Relaxed structures: ZnTiCS

In ZnTiCS, every S atom was replaced by O, Se or Te. Each began in the structure of ZnTiCS, and the atoms and the lattice relaxed within its symmetry.

ZnTiCSe (R3m), held on the lattice of ZnTiCS, relaxed in PBE:
{"group": "R3m", "cell": {"a": 3.631, "c": 17.694}, "sites": [["C", "3a", 0, 0, 0.0039], ["Se", "3a", 0, 0, 0.494], ["Ti", "3a", 0, 0, 0.9012], ["Zn", "3a", 0, 0, 0.3509]]}
